Relaxed structures: MoB

A uniaxial stress strained MoB along [100]. Positive strain is tensile. The atoms and the rest of the lattice relaxed, so that the only stress is the imposed one.

MoB (I41/amd), +1% uniaxial strain along [100], relaxed in PBEsol (VASP):
{"group": "Imma", "cell": {"a": 3.096, "b": 3.135, "c": 16.856}, "sites": [["B", "4e", 0, 0.25, 0.2806], ["B", "4e", 0, 0.25, 0.9694], ["Mo", "4e", 0, 0.25, 0.4281], ["Mo", "4e", 0, 0.25, 0.8218]]}

MoB (I41/amd), +2% uniaxial strain along [100], relaxed in PBEsol (VASP):
{"group": "Imma", "cell": {"a": 3.087, "b": 3.166, "c": 16.815}, "sites": [["B", "4e", 0, 0.25, 0.2807], ["B", "4e", 0, 0.25, 0.9694], ["Mo", "4e", 0, 0.25, 0.428], ["Mo", "4e", 0, 0.25, 0.8218]]}

MoB (I41/amd), +3% uniaxial strain along [100], relaxed in PBEsol (VASP):
{"group": "Imma", "cell": {"a": 3.08, "b": 3.197, "c": 16.769}, "sites": [["B", "4e", 0, 0.25, 0.2808], ["B", "4e", 0, 0.25, 0.9693], ["Mo", "4e", 0, 0.25, 0.428], ["Mo", "4e", 0, 0.25, 0.8217]]}

MoB (I41/amd), +3% uniaxial strain along [100], other dimensions held, relaxed in PBEsol (VASP):
{"group": "Imma", "cell": {"a": 3.104, "b": 3.197, "c": 16.897}, "sites": [["B", "4e", 0, 0.25, 0.2807], ["B", "4e", 0, 0.25, 0.9694], ["Mo", "4e", 0, 0.25, 0.4281], ["Mo", "4e", 0, 0.25, 0.8216]]}
